Relaxed structures: SrZn2Si2

In SrZn2Si2, every Sr atom was replaced by Ca, Ba or La. Each began in the structure of SrZn2Si2, and the atoms and the lattice relaxed within its symmetry.

LaZn2Si2 (Imm2), held on the lattice of SrZn2Si2, relaxed in PBE (VASP):
{"group": "Imm2", "cell": {"a": 4.268, "b": 4.426, "c": 10.369}, "sites": [["La", "2b", 0, 0.5, 0.0081], ["Si", "2a", 0, 0, 0.7436], ["Si", "2b", 0, 0.5, 0.6178], ["Zn", "2a", 0, 0, 0.2532], ["Zn", "2b", 0, 0.5, 0.3774]]}
